Relaxed structures: Ga5Al3P2As6

One point defect at a time was put into Ga5Al3P2As6: Al vacancy (site 1 of 3); P-on-Al antisite (site 3 of 3); Ga-on-P antisite (next to 2 Al and 2 Ga). The perfect cell has 32 atoms. Its lattice was held, and the atoms relaxed.

A neutral Al vacancy (site 1 of 3) in Ga5Al3P2As6 (Pm), 32-atom cell, spin-polarized, relaxed in r2SCAN:
31
Lattice="-6.8759 3.9749 0.0037 -6.8759 -3.9749 0.0037 4.577 0 12.9815" pbc="T T T"
Ga -3.453 -1.975 0.045
Ga -3.453 1.975 0.045
As -5.794 -2.043 0.783
As -9.159 0 0.828
As -2.155 0 0.794
As -5.794 2.043 0.783
Al -5.785 -1.991 3.234
Ga -2.242 0 3.24
Al -5.785 1.991 3.234
Ga -9.128 0 3.284
P -8.027 -1.988 4.062
As -11.466 0 4.07
As -4.582 0 4.056
P -8.027 1.988 4.062
Al -8.019 -1.987 6.439
Al -8.019 1.987 6.439
Ga -4.585 0 6.513
Ga 2.282 0 6.515
As -3.423 -1.992 7.324
As -6.893 0 7.305
As -0.024 0 7.303
As -3.423 1.992 7.324
Ga -3.397 -1.992 9.795
Ga -6.923 0 9.783
Ga -0.049 0 9.763
Ga -3.397 1.992 9.795
P -9.17 0 10.495
P -2.302 0 10.544
As -5.732 -1.989 10.577
As -5.732 1.989 10.577
Al -2.299 0 12.92

A neutral Al vacancy (site 1 of 3) in Ga5Al3P2As6 (Pm), 32-atom cell, spin-polarized, relaxed in PBEsol:
31
Lattice="-6.8711 3.9662 -0.0027 -6.8711 -3.9662 -0.0027 4.5858 0 12.9623" pbc="T T T"
Ga -3.468 -1.959 0.054
Ga -3.468 1.959 0.054
As -5.843 -2.147 0.722
As -5.843 2.147 0.722
As -9.146 0 0.806
As -2.093 0 0.755
Al -5.786 -1.997 3.186
Ga -2.236 0 3.206
Al -5.786 1.997 3.186
Ga -9.115 0 3.257
P -8.021 -1.986 4.033
As -11.45 0 4.046
As -4.58 0 4.017
P -8.021 1.986 4.033
Al -8.005 -1.982 6.41
Al -8.005 1.982 6.41
Ga -4.574 0 6.49
Ga 2.289 0 6.505
As -3.408 -1.99 7.321
As -6.878 0 7.298
As -0.012 0 7.297
As -3.408 1.99 7.321
Ga -3.36 -2.018 9.802
Ga -6.949 0 9.78
Ga -0.041 0 9.759
Ga -3.36 2.018 9.802
P -2.291 0 10.53
As -5.711 -1.979 10.557
P -9.15 0 10.63
As -5.711 1.979 10.557
Al -2.25 0 12.913

A neutral P-on-Al antisite (site 3 of 3) in Ga5Al3P2As6 (Pm), 32-atom cell, relaxed in r2SCAN:
32
Lattice="-6.8759 3.9749 0.0037 -6.8759 -3.9749 0.0037 4.577 0 12.9815" pbc="T T T"
Ga -3.442 -1.987 0.019
Ga -3.445 1.987 0.051
As -5.752 -1.987 0.796
As -9.144 0.011 0.84
As -2.268 -0.011 0.836
As -5.768 1.987 0.827
Al -5.783 -1.987 3.25
Ga -9.127 -0.002 3.302
Ga -2.251 0.002 3.298
Al -5.784 1.987 3.29
P -8.022 -1.987 4.041
As -11.468 0.002 4.056
As -4.592 -0.002 4.052
P -8.028 1.987 4.135
Al -8.039 -1.987 6.395
P -8.023 1.987 6.435
Ga -4.576 0.02 6.485
Ga -4.576 3.955 6.485
As -3.464 -1.987 7.296
As -6.867 -0.052 7.279
As 0.009 0.052 7.275
As -3.417 1.987 7.314
Ga -3.396 -1.987 9.771
Ga -6.925 -0.004 9.758
Ga -0.049 0.004 9.754
Ga -3.4 1.987 9.767
P -9.174 -0.001 10.541
P -2.298 0.001 10.537
As -5.731 -1.987 10.577
As -5.735 1.987 10.552
Al -9.169 -0.002 12.92
Al -2.293 0.002 12.917

A neutral P-on-Al antisite (site 3 of 3) in Ga5Al3P2As6 (Pm), 32-atom cell, relaxed in PBEsol:
32
Lattice="-6.8711 3.9662 -0.0027 -6.8711 -3.9662 -0.0027 4.5858 0 12.9623" pbc="T T T"
Ga -3.438 -1.983 0.018
Ga -3.442 1.983 0.052
As -5.746 -1.983 0.785
As -9.135 0.013 0.835
As -2.264 -0.013 0.838
As -5.765 1.983 0.823
Al -5.778 -1.983 3.237
Ga -9.114 0.001 3.294
Ga -2.243 -0.001 3.297
Al -5.785 1.983 3.284
P -8.015 -1.983 4.02
As -11.454 0.002 4.034
As -4.583 -0.002 4.037
P -8.023 1.983 4.144
Al -8.026 -1.983 6.369
P -8.014 1.983 6.429
Ga -4.564 0.025 6.464
Ga -4.564 3.941 6.464
As -3.453 -1.983 7.273
As -6.858 -0.037 7.254
As 0.013 0.037 7.256
As -3.405 1.983 7.302
Ga -3.384 -1.983 9.748
Ga -6.914 0 9.733
Ga -0.043 0 9.736
Ga -3.388 1.983 9.752
As -5.719 -1.983 10.549
P -9.16 -0.001 10.507
P -2.289 0.001 10.51
As -5.719 1.983 10.53
Al -9.151 -0.002 12.882
Al -2.28 0.002 12.885

A neutral Ga-on-P antisite (next to 2 Al and 2 Ga) in Ga5Al3P2As6 (Pm), 32-atom cell, relaxed in r2SCAN:
32
Lattice="-6.8759 3.9749 0.0037 -6.8759 -3.9749 0.0037 4.577 0 12.9815" pbc="T T T"
Ga -3.443 -1.987 0.011
As -5.737 1.987 0.75
As -5.749 -1.987 0.801
As -9.159 -0.019 0.788
As -2.284 0.019 0.785
Ga -9.128 -0.037 3.217
Ga -2.252 0.037 3.213
Al -5.712 1.987 3.172
Al -5.781 -1.987 3.253
P -8.023 -1.987 4.054
As -11.462 0.005 4.077
As -4.586 -0.005 4.073
Ga -8.039 1.987 4.157
Al -8.024 -1.987 6.441
Ga -4.595 0.002 6.534
Ga 2.281 -0.002 6.53
Al -1.149 -1.987 6.566
As -6.891 -0.02 7.341
As -0.016 0.02 7.337
As -3.424 1.987 7.321
As -3.45 -1.987 7.359
Ga -3.41 -1.987 9.783
Ga -6.922 -0.011 9.774
Ga -0.046 0.011 9.77
Ga -3.398 1.987 9.771
P -9.175 0.002 10.542
P -2.3 -0.002 10.538
As -5.732 -1.987 10.552
As -5.736 1.987 10.555
Al -9.17 0.008 12.906
Al -2.294 -0.008 12.903
Ga -5.744 -1.987 12.952

A neutral Ga-on-P antisite (next to 2 Al and 2 Ga) in Ga5Al3P2As6 (Pm), 32-atom cell, relaxed in PBEsol:
32
Lattice="-6.8711 3.9662 -0.0027 -6.8711 -3.9662 -0.0027 4.5858 0 12.9623" pbc="T T T"
Ga -3.44 -1.983 0.009
As -5.734 1.983 0.745
As -5.742 -1.983 0.795
As -9.155 -0.02 0.78
As -2.284 0.02 0.782
Al -5.776 -1.983 3.245
Ga -9.118 -0.036 3.203
Ga -2.247 0.036 3.206
Al -5.717 1.983 3.169
P -8.019 -1.983 4.036
As -11.446 0.004 4.061
As -4.574 -0.004 4.064
Ga -8.042 1.983 4.138
Al -8.011 -1.983 6.417
Ga -4.582 0.002 6.518
Ga 2.289 -0.002 6.52
Al -1.137 -1.983 6.552
As -3.438 -1.983 7.343
As -6.876 -0.021 7.323
As -0.005 0.021 7.326
As -3.413 1.983 7.307
Ga -3.396 -1.983 9.763
Ga -6.909 -0.011 9.753
Ga -0.038 0.011 9.755
Ga -3.385 1.983 9.752
As -5.717 -1.983 10.527
P -9.159 0.002 10.509
P -2.288 -0.002 10.512
As -5.721 1.983 10.531
Ga -5.731 -1.983 12.923
Al -9.153 0.009 12.871
Al -2.282 -0.009 12.874
